Relaxed structures: SrZn2O3

In SrZn2O3, every Zn atom was replaced by Cd or Hg. Each began in the structure of SrZn2O3, and the atoms and the lattice relaxed within its symmetry.

SrZn2O3 (Immm), relaxed in r2SCAN (VASP):
{"group": "Immm", "cell": {"a": 3.329, "b": 4.269, "c": 10.457}, "sites": [["O", "2c", 0, 0, 0.5], ["O", "4j", 0, 0.5, 0.3014], ["Sr", "2a", 0, 0, 0], ["Zn", "4i", 0, 0, 0.3119]]}

SrCd2O3 (Immm), unstable to distortion according to a learned potential, relaxed in r2SCAN (VASP):
{"group": "Immm", "cell": {"a": 3.405, "b": 4.594, "c": 11.578}, "sites": [["Cd", "4i", 0, 0, 0.313], ["O", "2c", 0, 0, 0.5], ["O", "4j", 0, 0.5, 0.322], ["Sr", "2a", 0, 0, 0]]}

SrCd2O3 (Immm), unstable to distortion according to a learned potential, relaxed in PBEsol (VASP):
{"group": "Immm", "cell": {"a": 3.389, "b": 4.582, "c": 11.491}, "sites": [["Cd", "4i", 0, 0, 0.3126], ["O", "2c", 0, 0, 0.5], ["O", "4j", 0, 0.5, 0.323], ["Sr", "2a", 0, 0, 0]]}

SrHg2O3 (Immm), unstable to distortion according to a learned potential, relaxed in PBEsol (VASP):
{"group": "Immm", "cell": {"a": 3.407, "b": 4.61, "c": 11.913}, "sites": [["Hg", "4i", 0, 0, 0.3147], ["O", "2c", 0, 0, 0.5], ["O", "4j", 0, 0.5, 0.3315], ["Sr", "2a", 0, 0, 0]]}

SrCd2O3 (Immm), held on the lattice of SrZn2O3, relaxed in r2SCAN (VASP):
{"group": "Immm", "cell": {"a": 3.329, "b": 4.269, "c": 10.457}, "sites": [["Cd", "4i", 0, 0, 0.3064], ["O", "2c", 0, 0, 0.5], ["O", "4j", 0, 0.5, 0.3289], ["Sr", "2a", 0, 0, 0]]}

SrCd2O3 (Immm), held on the lattice of SrZn2O3, relaxed in PBEsol (VASP):
{"group": "Immm", "cell": {"a": 3.313, "b": 4.262, "c": 10.428}, "sites": [["Cd", "4i", 0, 0, 0.3061], ["O", "2c", 0, 0, 0.5], ["O", "4j", 0, 0.5, 0.3302], ["Sr", "2a", 0, 0, 0]]}
